Relaxed structures: Cd2HgZnTe4

One point defect at a time was put into Cd2HgZnTe4: Cd-on-Zn antisite; Hg-on-Zn antisite; Hg-on-Cd antisite (site 2 of 2). The perfect cell has 32 atoms. Its lattice was held, and the atoms relaxed.

A neutral Cd-on-Zn antisite in Cd2HgZnTe4 (P3m1), 32-atom cell, relaxed in r2SCAN (VASP):
{"group": "P3m1", "cell": {"a": 9.1, "c": 15.014}, "sites": [["Cd", "1a", 0, 0, 0.0023], ["Cd", "1a", 0, 0, 0.4984], ["Cd", "1c", "2/3", "1/3", 0.2395], ["Cd", "3d", 0.1679, 0.3359, 0.2447], ["Cd", "3d", 0.501, 0.0019, 0.4992], ["Hg", "1c", "2/3", "1/3", 0.7568], ["Hg", "3d", 0.1683, 0.3366, 0.7526], ["Te", "1a", 0, 0, 0.3094], ["Te", "1a", 0, 0, 0.8144], ["Te", "1c", "2/3", "1/3", 0.051], ["Te", "1c", "2/3", "1/3", 0.5682], ["Te", "3d", 0.0008, 0.5004, 0.824], ["Te", "3d", 0.167, 0.3341, 0.5645], ["Te", "3d", 0.1737, 0.3474, 0.0562], ["Te", "3d", 0.5014, 0.0027, 0.3111], ["Zn", "3d", 0.0013, 0.5006, 0.001]]}

A neutral Cd-on-Zn antisite in Cd2HgZnTe4 (P3m1), 32-atom cell, relaxed in PBEsol (VASP):
{"group": "P3m1", "cell": {"a": 9.017, "c": 14.871}, "sites": [["Cd", "1a", 0, 0, 0.0031], ["Cd", "1a", 0, 0, 0.4983], ["Cd", "1c", "2/3", "1/3", 0.2394], ["Cd", "3d", 0.1679, 0.3358, 0.2448], ["Cd", "3d", 0.5009, 0.0019, 0.4991], ["Hg", "1c", "2/3", "1/3", 0.7566], ["Hg", "3d", 0.1681, 0.3363, 0.7527], ["Te", "1a", 0, 0, 0.3094], ["Te", "1a", 0, 0, 0.8149], ["Te", "1c", "2/3", "1/3", 0.0508], ["Te", "1c", "2/3", "1/3", 0.5681], ["Te", "3d", 0.0008, 0.5004, 0.8237], ["Te", "3d", 0.167, 0.334, 0.5645], ["Te", "3d", 0.1737, 0.3473, 0.0562], ["Te", "3d", 0.5014, 0.0029, 0.311], ["Zn", "3d", 0.0009, 0.5004, 0.0011]]}

A neutral Hg-on-Zn antisite in Cd2HgZnTe4 (P3m1), 32-atom cell, relaxed in r2SCAN (VASP):
{"group": "P3m1", "cell": {"a": 9.1, "c": 15.014}, "sites": [["Cd", "1a", 0, 0, 0.4985], ["Cd", "1c", "2/3", "1/3", 0.2396], ["Cd", "3d", 0.1678, 0.3357, 0.2449], ["Cd", "3d", 0.501, 0.002, 0.4992], ["Hg", "1a", 0, 0, 0.0018], ["Hg", "1c", "2/3", "1/3", 0.7567], ["Hg", "3d", 0.1685, 0.3371, 0.7526], ["Te", "1a", 0, 0, 0.3095], ["Te", "1a", 0, 0, 0.8135], ["Te", "1c", "2/3", "1/3", 0.051], ["Te", "1c", "2/3", "1/3", 0.5682], ["Te", "3d", 0.0007, 0.5003, 0.824], ["Te", "3d", 0.1671, 0.3342, 0.5645], ["Te", "3d", 0.1741, 0.3481, 0.0564], ["Te", "3d", 0.5014, 0.0028, 0.3111], ["Zn", "3d", 0.0009, 0.5004, 0.001]]}

A neutral Hg-on-Zn antisite in Cd2HgZnTe4 (P3m1), 32-atom cell, relaxed in PBEsol (VASP):
{"group": "P3m1", "cell": {"a": 9.017, "c": 14.871}, "sites": [["Cd", "1a", 0, 0, 0.4983], ["Cd", "1c", "2/3", "1/3", 0.2394], ["Cd", "3d", 0.1679, 0.3357, 0.245], ["Cd", "3d", 0.501, 0.002, 0.4991], ["Hg", "1a", 0, 0, 0.0028], ["Hg", "1c", "2/3", "1/3", 0.7567], ["Hg", "3d", 0.1683, 0.3366, 0.7526], ["Te", "1a", 0, 0, 0.3095], ["Te", "1a", 0, 0, 0.8141], ["Te", "1c", "2/3", "1/3", 0.0508], ["Te", "1c", "2/3", "1/3", 0.5681], ["Te", "3d", 0.0008, 0.5004, 0.8237], ["Te", "3d", 0.167, 0.3341, 0.5644], ["Te", "3d", 0.174, 0.348, 0.0565], ["Te", "3d", 0.5015, 0.003, 0.3111], ["Zn", "3d", 0.0006, 0.5003, 0.001]]}

A neutral Hg-on-Cd antisite (site 2 of 2) in Cd2HgZnTe4 (P3m1), 32-atom cell, relaxed in r2SCAN (VASP):
{"group": "P3m1", "cell": {"a": 9.1, "c": 15.014}, "sites": [["Cd", "1c", "2/3", "1/3", 0.4989], ["Cd", "3d", 0.1668, 0.3336, 0.4991], ["Cd", "3d", 0.3333, 0.1667, 0.242], ["Hg", "1b", "1/3", "2/3", 0.2398], ["Hg", "1b", "1/3", "2/3", 0.7552], ["Hg", "3d", 0.3335, 0.1667, 0.7549], ["Te", "1b", "1/3", "2/3", 0.0514], ["Te", "1b", "1/3", "2/3", 0.5667], ["Te", "1c", "2/3", "1/3", 0.3102], ["Te", "1c", "2/3", "1/3", 0.8241], ["Te", "3d", 0.1665, 0.3331, 0.3104], ["Te", "3d", 0.1666, 0.3332, 0.824], ["Te", "3d", 0.3333, 0.1667, 0.5664], ["Te", "3d", 0.3334, 0.1667, 0.0529], ["Zn", "1c", "2/3", "1/3", 0.0013], ["Zn", "3d", 0.1662, 0.3324, 0.0012]]}

A neutral Hg-on-Cd antisite (site 2 of 2) in Cd2HgZnTe4 (P3m1), 32-atom cell, relaxed in PBEsol (VASP):
{"group": "P3m1", "cell": {"a": 9.017, "c": 14.871}, "sites": [["Cd", "1b", "1/3", "2/3", 0.4988], ["Cd", "3d", 0, 0.5, 0.242], ["Cd", "3d", 0.3332, 0.1666, 0.499], ["Hg", "1a", 0, 0, 0.2404], ["Hg", "1a", 0, 0, 0.7551], ["Hg", "3d", 0.0001, 0.5001, 0.7549], ["Te", "1a", 0, 0, 0.0516], ["Te", "1a", 0, 0, 0.5665], ["Te", "1b", "1/3", "2/3", 0.3101], ["Te", "1b", "1/3", "2/3", 0.8239], ["Te", "3d", 0.0001, 0.5, 0.5664], ["Te", "3d", 0.0001, 0.5, 0.0528], ["Te", "3d", 0.3334, 0.1667, 0.8238], ["Te", "3d", 0.3338, 0.1669, 0.3104], ["Zn", "1b", "1/3", "2/3", 0.0015], ["Zn", "3d", 0.334, 0.167, 0.0014]]}
